Crystal record: Ba4GeTeIBr (Imma)

This crystal was built from Ba4GeTeI2 (P2/m) by replacing 50% of the I by Br in an ordered pattern, then rearranging the Te and Br atoms into a pattern of space group Imma.

Structure relaxed by HSE06 in the program VASP. Also run on that structure: G0W0@HSE06 (VASP). Relaxed separately: r2SCAN (VASP).

Computing times, on virtual CPUs of a shared Intel Xeon server
Method | k-points | One run
HSE06 (VASP) | 2×2×2 | 15 min on 16 CPUs
r2SCAN (VASP) | 3×3×3 | 5.5 min on 12 CPUs
G0W0@HSE06 (VASP) | 1×1×1 | 22 min on 8 CPUs
One run is the wall time to compute the 16-atom cell from scratch, at fixed geometry with those k-points, plus any analysis of its bands, orbitals and charges, which differs between methods. Semilocal runs correct the energies, forces and stresses of HSE06 (VASP) for a coarse k-mesh, and a single run's time leaves them out.

The G0W0@HSE06 gap is rough, as its basis and k-mesh aren't fully converged. Spin-orbit coupling is left out of the properties listed below, though the crystal holds I and Te. The formation energy's elemental references include the Br2 molecule and the I2 molecule. The HSE06 k-mesh is coarse, which can put its gap about 0.05 eV off. A review of the runs doubts the band gap from G0W0@HSE06 (VASP), as the k-mesh, or the interpolation on it, may be too coarse.

The crystal is orthorhombic (Imma). Its primitive cell in POSCAR format:
Ba4GeTeIBr
1.0
-2.7373 4.9127 8.1711
-2.7373 -4.9127 8.1711
5.8792 0 8.0445
Ge Te Br I Ba
2 2 2 2 8
Direct
0 0 0
0.5 0.5 0
0 0.5 0.5
0.5 0 0
0.5 0 0.5
0 0.5 0
0 0 0.5
0.5 0.5 0.5
0.2723 0.2723 0.2277
0.7723 0.7723 0.2277
0.7277 0.7277 0.7723
0.2277 0.2277 0.7723
0.25 0.75 0.222
0.75 0.25 0.215
0.25 0.75 0.785
0.75 0.25 0.778

Property | Method and value
Band gap (eV) | HSE06 gives 0.43, G0W0@HSE06 gives 0.20, r2SCAN gives 0.13
Formation energy (eV/atom) | HSE06 gives −1.615, r2SCAN gives −1.720
Volume per atom (Å³) | HSE06 gives 43.02, r2SCAN gives 42.93

In HSE06 the valence edge is mainly Ge p; the conduction edge is mainly Ba d. evGW@r2SCAN in the program VASP has no result, as it needs a gap in the underlying bands, and they have none.

At 0 K, the machine-learned potential SevenNet-l3i5 finds it unstable, with imaginary vibration at the zone centre (down to 51i cm⁻¹). In HSE06 another ordering, of space group P2/m, lies 5 meV/atom lower.